Computed properties of MgNi2O3 (Cmmm)

This crystal was built from CaCu2O3 (Cmmm) by replacing Ca by Mg, then replacing Cu by Ni.

Our DFT code relaxed the cell in PBEsol, with our DFT code's soft PAW datasets, plane waves to 420 eV, Gaussian smearing of 0.1 eV. That geometry also served for r2SCAN (VASP). A copy was also relaxed with the machine-learned potential PET-OMat-S.

Computing times, on virtual CPUs of a shared AMD EPYC server
Method | k-points | One run
PBEsol (our DFT code) | 11×11×13 | 88 s on 1 CPU
r2SCAN (VASP) | 11×11×13 | not given
SCAN+rVV10 (VASP) | 11×11×13 | not given
HSE06 (VASP) | 6×6×7 | not given
PET-OMat-S | n/a | under 1 s on 1 CPU
PBEsol+DMFT (w2dynamics) | 14×12×12 | not given
One run is the wall time to compute the 6-atom cell from scratch, at fixed geometry with those k-points, plus any analysis of its bands, orbitals and charges, which differs between methods. DMFT's k-points and times are for primitive cells, which can have fewer atoms, and one run covers its bands and all the iterations of its loop.

A machine-learned potential finds that this structure, once disturbed, distorts and gains at least 447 meV per atom. PBEsol often misses the gap of magnetic compounds like this one. The density of states is a broadened average over interpolated bands, and can be 20% or more from the value at the Fermi level itself. The spins were started parallel, and another order may lie lower. A review of the runs doubts the spin moment per atom and band gap from HISS (our DFT code), HSE06 (our DFT code) and HSE06 (VASP), as the run may have ended in a false, metastable or unconverged electronic or spin state.

The crystal is orthorhombic (Cmmm). Its primitive cell in extended XYZ format, in Å:
6
Lattice="1.8869 -5.3833 0 1.8869 5.3833 0 0 0 2.8692" pbc="T T T"
O 1.887 0 1.435
O 1.887 -3.704 1.435
O 1.887 3.704 1.435
Mg 0 0 0
Ni 1.887 -1.819 1.435
Ni 1.887 1.819 1.435

Property | PBEsol | PET-OMat-S | r2SCAN
Formation energy (eV/atom) | −1.183 | n/a | n/a
Spin moment per atom (μB) | 0.13 | n/a | 0.20
Volume per atom (Å³) | 9.71 | 10.56 | n/a
Density of states at E_F (states/eV per atom) | 0.81 | n/a | 0.43

It has no band gap in PBEsol, and the states at the Fermi level are mainly Ni d. The hybrid HISS in our DFT code has no result, as its electronic state failed the program's own checks. The hybrid HSE06 in our DFT code has no result, as its electronic state failed the program's own checks. Dynamical mean-field theory (PBEsol+DMFT in w2dynamics; U = 8.9 eV and J = 0.93 eV on Ni d; a static U of 8 eV on O p) describes the paramagnet at 600 K. Such results depend on U and J, and a gap is typically 0.6 eV off. The paramagnet is an insulator, whose states are 47% Ni d just below the gap and 87% just above. It has a gap of about 0.8 eV and unscreened d moments of up to 1.8 μB.

At 0 K, PBEsol finds it unstable, with imaginary vibration at the zone centre (down to 228i cm⁻¹).